Relaxed structures: Al2B2PAs3

In Al2B2PAs3, every P atom was replaced by N or Sb. Each began in the structure of Al2B2PAs3, and the atoms and the lattice relaxed within its symmetry.

Al2B2PAs3 (Cm), relaxed in HISS:
{"group": "Cm", "cell": {"a": 13.285, "b": 3.606, "c": 6.402, "beta": 116.14}, "sites": [["Al", "2a", 0.0523, 0, 0.3785], ["Al", "2a", 0.319, 0.5, 0.4821], ["As", "2a", 0.0153, 0, 0.7171], ["As", "2a", 0.2495, 0.5, 0.0619], ["As", "2a", 0.2499, 0, 0.6089], ["B", "2a", 0.0666, 0.5, 0.9134], ["B", "2a", 0.312, 0, 0.9668], ["P", "2a", 0.4853, 0, 0.1214]]}

Al2B2NAs3 (Cm), relaxed in PBEsol:
{"group": "Cm", "cell": {"a": 12.175, "b": 3.382, "c": 6.321, "beta": 108.36}, "sites": [["Al", "2a", 0.1706, 0, 0.828], ["Al", "2a", 0.484, 0.5, 0.2826], ["As", "2a", 0.211, 0, 0.4833], ["As", "2a", 0.2671, 0.5, 0.0917], ["As", "2a", 0.4528, 0.5, 0.7147], ["B", "2a", 0.1565, 0.5, 0.2836], ["B", "2a", 0.4865, 0, 0.9099], ["N", "2a", 0.0215, 0.5, 0.1562]]}

Al2B2NAs3 (Cm), relaxed in HSE06:
{"group": "Cm", "cell": {"a": 12.267, "b": 3.468, "c": 6.515, "beta": 111.14}, "sites": [["Al", "2a", 0.1786, 0, 0.8389], ["Al", "2a", 0.4833, 0.5, 0.2583], ["As", "2a", 0.199, 0, 0.4841], ["As", "2a", 0.2649, 0.5, 0.0964], ["As", "2a", 0.4596, 0.5, 0.7225], ["B", "2a", 0.1582, 0.5, 0.2873], ["B", "2a", 0.4858, 0, 0.9119], ["N", "2a", 0.0205, 0.5, 0.1505]]}

Al2B2SbAs3 (Cm), relaxed in r2SCAN:
{"group": "Cm", "cell": {"a": 13.975, "b": 3.729, "c": 6.661, "beta": 116.4}, "sites": [["Al", "2a", 0.0657, 0, 0.4132], ["Al", "2a", 0.3193, 0.5, 0.4813], ["As", "2a", 0.0139, 0, 0.7087], ["As", "2a", 0.2427, 0.5, 0.0546], ["As", "2a", 0.2555, 0, 0.6132], ["B", "2a", 0.0691, 0.5, 0.896], ["B", "2a", 0.2992, 0, 0.9576], ["Sb", "2a", 0.4847, 0, 0.1256]]}

Al2B2SbAs3 (Cm), relaxed in PBEsol:
{"group": "Cm", "cell": {"a": 13.885, "b": 3.696, "c": 6.653, "beta": 116.17}, "sites": [["Al", "2a", 0.0655, 0, 0.4152], ["Al", "2a", 0.3203, 0.5, 0.4785], ["As", "2a", 0.015, 0, 0.7138], ["As", "2a", 0.2426, 0.5, 0.0526], ["As", "2a", 0.2559, 0, 0.6141], ["B", "2a", 0.0697, 0.5, 0.8971], ["B", "2a", 0.2979, 0, 0.9562], ["Sb", "2a", 0.4832, 0, 0.1224]]}

Al2B2SbAs3 (Cm), relaxed in HISS:
{"group": "Cm", "cell": {"a": 13.886, "b": 3.703, "c": 6.626, "beta": 116.4}, "sites": [["Al", "2a", 0.0653, 0, 0.4116], ["Al", "2a", 0.3193, 0.5, 0.4817], ["As", "2a", 0.0143, 0, 0.7089], ["As", "2a", 0.2427, 0.5, 0.0543], ["As", "2a", 0.2555, 0, 0.6144], ["B", "2a", 0.069, 0.5, 0.8958], ["B", "2a", 0.2993, 0, 0.9583], ["Sb", "2a", 0.4846, 0, 0.125]]}

Al2B2SbAs3 (Cm), relaxed in HSE06:
{"group": "Cm", "cell": {"a": 13.932, "b": 3.718, "c": 6.653, "beta": 116.36}, "sites": [["Al", "2a", 0.0651, 0, 0.4117], ["Al", "2a", 0.3195, 0.5, 0.4812], ["As", "2a", 0.0144, 0, 0.7099], ["As", "2a", 0.2427, 0.5, 0.054], ["As", "2a", 0.2555, 0, 0.6142], ["B", "2a", 0.0691, 0.5, 0.8962], ["B", "2a", 0.2991, 0, 0.9579], ["Sb", "2a", 0.4844, 0, 0.1249]]}
